Relaxed structures: SnSiC2

In SnSiC2, every Sn atom was replaced by Ge or Pb. Each began in the structure of SnSiC2, and the atoms and the lattice relaxed within its symmetry.

GeSiC2 (P3m1), relaxed in PBE (VASP):
{"group": "P3m1", "cell": {"a": 3.174, "c": 15.59}, "sites": [["C", "1a", 0, 0, 0.2103], ["C", "1a", 0, 0, 0.533], ["C", "1b", "1/3", "2/3", 0.3716], ["C", "1b", "1/3", "2/3", 0.8774], ["C", "1c", "2/3", "1/3", 0.0501], ["C", "1c", "2/3", "1/3", 0.7059], ["Ge", "1a", 0, 0, 0.6618], ["Ge", "1b", "1/3", "2/3", 0.0054], ["Ge", "1c", "2/3", "1/3", 0.8335], ["Si", "1a", 0, 0, 0.3323], ["Si", "1b", "1/3", "2/3", 0.494], ["Si", "1c", "2/3", "1/3", 0.171]]}

PbSiC2 (P3m1), relaxed in PBE (VASP):
{"group": "P3m1", "cell": {"a": 3.422, "c": 17.08}, "sites": [["C", "1a", 0, 0, 0.2189], ["C", "1a", 0, 0, 0.508], ["C", "1b", "1/3", "2/3", 0.3643], ["C", "1b", "1/3", "2/3", 0.8886], ["C", "1c", "2/3", "1/3", 0.0761], ["C", "1c", "2/3", "1/3", 0.7011], ["Pb", "1a", 0, 0, 0.6454], ["Pb", "1b", "1/3", "2/3", 0.0207], ["Pb", "1c", "2/3", "1/3", 0.8332], ["Si", "1a", 0, 0, 0.3298], ["Si", "1b", "1/3", "2/3", 0.4759], ["Si", "1c", "2/3", "1/3", 0.1843]]}

PbSiC2 (P3m1), held on the lattice of SnSiC2, relaxed in PBE (VASP):
{"group": "P3m1", "cell": {"a": 3.35, "c": 16.532}, "sites": [["C", "1a", 0, 0, 0.2186], ["C", "1a", 0, 0, 0.5081], ["C", "1b", "1/3", "2/3", 0.3641], ["C", "1b", "1/3", "2/3", 0.8885], ["C", "1c", "2/3", "1/3", 0.0758], ["C", "1c", "2/3", "1/3", 0.7009], ["Pb", "1a", 0, 0, 0.6448], ["Pb", "1b", "1/3", "2/3", 0.0202], ["Pb", "1c", "2/3", "1/3", 0.8327], ["Si", "1a", 0, 0, 0.3307], ["Si", "1b", "1/3", "2/3", 0.4767], ["Si", "1c", "2/3", "1/3", 0.1851]]}
